Orthorhombic CsGeClI2 from first principles

The starting structure is that of CsGeI3 (Cm), with 1/3 of the I replaced by Cl in one ordered arrangement.

How was it computed?
The geometry is from PBEsol (GPAW, 600 eV cutoff) under symmetry constraints. Single-point runs followed with r2SCAN (VASP). Values from the machine-learned potential PET-MAD-S 1.6 follow a separate relaxation.

Computing times, on virtual CPUs of a shared server
Method | k-points | One run
PBEsol (GPAW) | 5×3×3 | 3.5 min on 2 CPUs
r2SCAN (VASP) | 5×3×3 | not given
PET-MAD-S 1.6 | n/a | under 1 s on 1 CPU
One run is the wall time to compute the 10-atom cell from scratch, at fixed geometry with those k-points, plus any analysis of its bands, orbitals and charges, which differs between methods.

Spin-orbit coupling is left out of the properties listed below, though the crystal holds I. The formation energy's elemental references include the I2 molecule.

What does the calculation predict?
Band gap (eV): PBEsol gives 0.66, r2SCAN gives 0.82
Formation energy (eV/atom): PBEsol gives −1.161, PET-MAD-S 1.6 gives −1.228
Volume per atom (Å³): PBEsol gives 37.58, PET-MAD-S 1.6 gives 40.99
Harmonic-mean electron mass (m_e): PBEsol gives 0.115
Harmonic-mean hole mass (m_e): PBEsol gives 0.09

In PBEsol the gap is direct; the valence edge is mainly I p and Ge s; the conduction edge is mainly Ge p.

What is known of its stability?
At 0 K, PET-MAD-S 1.6 finds a vibration that is very soft or unstable.

Where are the atoms?
Orthorhombic, Pmm2 (No. 25), with a = 5.828 Å, b = 8.004 Å, c = 8.056 Å
Cl 2h (1/2, 0.221, 0.849)
Ge 1c (1/2, 0, 0.653), 1d (1/2, 1/2, 0.099)
I 1a (0, 0, 0.609), 2h (1/2, 0.251, 0.334), 1b (0, 1/2, 0.059)
Cs 1a (0, 0, 0.089), 1b (0, 1/2, 0.576)